Mg4In3Sn (P4/mmm)

Mg4In3Sn was built from Mg4In3Ga (P4/mmm) by replacing Ga by Sn.

Method
r2SCAN: meta-GGA DFT (VASP), gave the structure
PET-OMat-S: machine-learned potential, relaxed for itself
MS1: meta-GGA DFT (VASP), relaxed for itself
PBEsol+D3(BJ): plane-wave DFT (VASP), relaxed for itself

Computing times, on virtual CPUs of a shared AMD EPYC server
Method | k-points | One run
r2SCAN (VASP) | 13×13×3 | not given
r2SCAN (GPAW) | 13×13×3 | 4 min on 8 CPUs
PBEsol+D3(BJ) (VASP) | 13×13×3 | not given
TPSS (VASP) | 13×13×3 | not given
MS1 (VASP) | 13×13×3 | not given
HSE06 (VASP) | 10×10×2 | not given
HSE12s (VASP) | 10×10×2 | not given
PET-OMat-S | n/a | under 1 s on 1 CPU
One run is the wall time to compute the 8-atom cell from scratch, at fixed geometry with those k-points, plus any analysis of its bands, orbitals and charges, which differs between methods. HSE06 (VASP) takes its exact exchange from every second k-point along each axis.

MS1 is a meta-GGA “made simple”, with one fitted parameter. The density of states is a broadened average over interpolated bands, and can be 20% or more from the value at the Fermi level itself.

Properties
Method | Formation energy (eV/atom) | Volume per atom (Å³) | Bulk modulus (GPa) | Density of states at E_F (states/eV per atom)
r2SCAN | −0.122 | 22.78 | n/a | 0.39
PET-OMat-S | −0.104 | 23.70 | 42 | n/a
MS1 | −0.168 | 22.86 | n/a | 0.40
PBEsol+D3(BJ) | −0.169 | 21.44 | n/a | 0.39

It has no band gap in r2SCAN. It has none in HSE06 or HSE12s either. With 17×17×4 k-points in place of 13×13×3, r2SCAN gives a density of states at E_F of 0.34 states/eV per atom.

Stability
At 0 K, PET-OMat-S finds no imaginary vibration in a supercell of 32 atoms.

Structure
The crystal is tetragonal (P4/mmm). Its primitive cell in JSON:
{"lattice_angstrom": [[3.2458, 0.0, 0.0], [0.0, 3.2458, 0.0], [0.0, 0.0, 17.2999]], "species": ["Mg", "Mg", "Mg", "Mg", "Sn", "In", "In", "In"], "fractional": [[0.0, 0.0, 0.125], [0.0, 0.0, 0.875], [0.0, 0.0, 0.3738], [0.0, 0.0, 0.6262], [0.5, 0.5, 0.5], [0.5, 0.5, 0.0], [0.5, 0.5, 0.25], [0.5, 0.5, 0.75]]}